NiGaSn (I4mm)

This crystal was derived from CuInSn (Fmm2; itself made from In by substitution) by replacing In by Ga, then replacing Cu by Ni.

VASP relaxed the cell in PBEsol, with PBE PAW potentials (Ni, Ga_d, Sn_d), a 500 eV cutoff, Gaussian smearing of 0.1 eV. A copy was also relaxed with the machine-learned potential PET-OMat-S.

Computing times, on virtual CPUs of a shared server
Method | k-points | One run
PBEsol (VASP) | 12×12×12 | 67 s on 1 CPU
PET-OMat-S | n/a | under 1 s on 1 CPU
One run is the wall time to compute the 3-atom cell from scratch, at fixed geometry with those k-points, plus any analysis of its bands, orbitals and charges, which differs between methods.

A machine-learned potential finds that this structure, once disturbed, distorts and gains at least 141 meV per atom. The density of states is a broadened average over interpolated bands, and can be 20% or more from the value at the Fermi level itself. The properties listed below are for a state with no moment on Ni. The Fermi velocity is from interpolated bands, which at times puts it 10 to 20% too low.

The crystal is tetragonal, I4mm (No. 107), with a = 2.971 Å, c = 11.579 Å. Its sites are Ni 2a (0, 0, 0.3191); Ga 2a (0, 0, 0.7046); Sn 2a (0, 0, 0.9763).

Formation energy (eV/atom): PBEsol gives −0.069, PET-OMat-S gives −0.033
Volume per atom (Å³): PBEsol gives 17.03, PET-OMat-S gives 18.05
Density of states at E_F (states/eV per atom): PBEsol gives 0.59
Mean Fermi velocity (10⁵ m/s): PBEsol gives 6.8

It has no band gap in PBEsol.

At 0 K, PET-OMat-S finds it unstable against strain.